Relaxed structures: Te4O9

In Te4O9, one Te atom in 8 (6-fold site) was replaced by Li, Cr or W. All runs used one cell of 26 atoms, in which the atoms and the lattice relaxed.

Te4O9 (R-3), relaxed in rev-vdW-DF2 (VASP):
{"group": "R-3", "cell": {"a": 9.401, "c": 14.389}, "sites": [["O", "18f", 0.0213, 0.1747, 0.2619], ["O", "18f", 0.0269, 0.7708, 0.5479], ["O", "18f", 0.0351, 0.1817, 0.902], ["Te", "6c", 0, 0, 0.1814], ["Te", "18f", 0.0214, 0.2824, 0.5825]]}

Li substituting for Te (6-fold site) in Te4O9 (R-3), 1 in 8, spin-polarized, relaxed in rev-vdW-DF2 (VASP):
{"group": "R3", "cell": {"a": 9.573, "c": 14.819}, "sites": [["Li", "3a", 0, 0, 0.224], ["O", "9b", 0.0629, 0.1879, 0.9295], ["O", "9b", 0.0784, 0.2401, 0.2642], ["O", "9b", 0.0792, 0.5706, 0.1949], ["O", "9b", 0.143, 0.3768, 0.0869], ["O", "9b", 0.174, 0.0393, 0.7659], ["O", "9b", 0.1752, 0.759, 0.7984], ["Te", "3a", 0, 0, 0.8537], ["Te", "9b", 0.0005, 0.3491, 0.5182], ["Te", "9b", 0.0131, 0.7111, 0.4161]]}

Li substituting for Te (6-fold site) in Te4O9 (R-3), 1 in 8, spin-polarized, relaxed in r2SCAN+rVV10 (VASP):
{"group": "R3", "cell": {"a": 9.467, "c": 14.852}, "sites": [["Li", "3a", 0, 0, 0.2255], ["O", "9b", 0.06, 0.1868, 0.9281], ["O", "9b", 0.0765, 0.2421, 0.2636], ["O", "9b", 0.0783, 0.5708, 0.1914], ["O", "9b", 0.1405, 0.3725, 0.0879], ["O", "9b", 0.1722, 0.0329, 0.7672], ["O", "9b", 0.1752, 0.7572, 0.8015], ["Te", "3a", 0, 0, 0.8531], ["Te", "9b", 0.0014, 0.3504, 0.5175], ["Te", "9b", 0.0094, 0.7072, 0.4165]]}

Cr substituting for Te (6-fold site) in Te4O9 (R-3), 1 in 8, relaxed in rev-vdW-DF2 (VASP):
{"group": "R3", "cell": {"a": 9.436, "c": 13.994}, "sites": [["Cr", "3a", 0, 0, 0.2013], ["O", "9b", 0.0264, 0.169, 0.258], ["O", "9b", 0.0276, 0.7702, 0.5484], ["O", "9b", 0.0337, 0.1811, 0.9027], ["O", "9b", 0.1042, 0.409, 0.1179], ["O", "9b", 0.1746, 0.1536, 0.7348], ["O", "9b", 0.1747, 0.1397, 0.1025], ["Te", "3a", 0, 0, 0.8157], ["Te", "9b", 0.0344, 0.2829, 0.5826], ["Te", "9b", 0.068, 0.7039, 0.0808]]}

Cr substituting for Te (6-fold site) in Te4O9 (R-3), 1 in 8, relaxed in r2SCAN+rVV10 (VASP):
{"group": "R3", "cell": {"a": 9.354, "c": 14.009}, "sites": [["Cr", "3a", 0, 0, 0.1999], ["O", "9b", 0.0207, 0.1681, 0.2569], ["O", "9b", 0.0313, 0.7692, 0.5476], ["O", "9b", 0.0331, 0.1794, 0.8999], ["O", "9b", 0.106, 0.4085, 0.1209], ["O", "9b", 0.1744, 0.1541, 0.7363], ["O", "9b", 0.1749, 0.142, 0.102], ["Te", "3a", 0, 0, 0.8146], ["Te", "9b", 0.0359, 0.2866, 0.5824], ["Te", "9b", 0.0675, 0.7014, 0.0825]]}

W substituting for Te (6-fold site) in Te4O9 (R-3), 1 in 8, relaxed in rev-vdW-DF2 (VASP):
{"group": "R3", "cell": {"a": 9.436, "c": 14.208}, "sites": [["O", "9b", 0.0187, 0.1747, 0.2567], ["O", "9b", 0.0271, 0.7659, 0.5497], ["O", "9b", 0.0344, 0.1817, 0.9024], ["O", "9b", 0.1091, 0.4176, 0.1205], ["O", "9b", 0.1745, 0.1529, 0.7371], ["O", "9b", 0.1754, 0.1525, 0.0976], ["Te", "3a", 0, 0, 0.8181], ["Te", "9b", 0.0289, 0.2829, 0.5847], ["Te", "9b", 0.0725, 0.6896, 0.0833], ["W", "3a", 0, 0, 0.1859]]}

W substituting for Te (6-fold site) in Te4O9 (R-3), 1 in 8, relaxed in r2SCAN+rVV10 (VASP):
{"group": "R3", "cell": {"a": 9.365, "c": 14.26}, "sites": [["O", "9b", 0.0146, 0.1739, 0.2553], ["O", "9b", 0.0309, 0.7653, 0.5484], ["O", "9b", 0.0326, 0.1792, 0.8997], ["O", "9b", 0.1105, 0.4161, 0.1233], ["O", "9b", 0.174, 0.1537, 0.7389], ["O", "9b", 0.1755, 0.1535, 0.0979], ["Te", "3a", 0, 0, 0.8168], ["Te", "9b", 0.0311, 0.2864, 0.5837], ["Te", "9b", 0.0707, 0.6887, 0.0849], ["W", "3a", 0, 0, 0.1867]]}
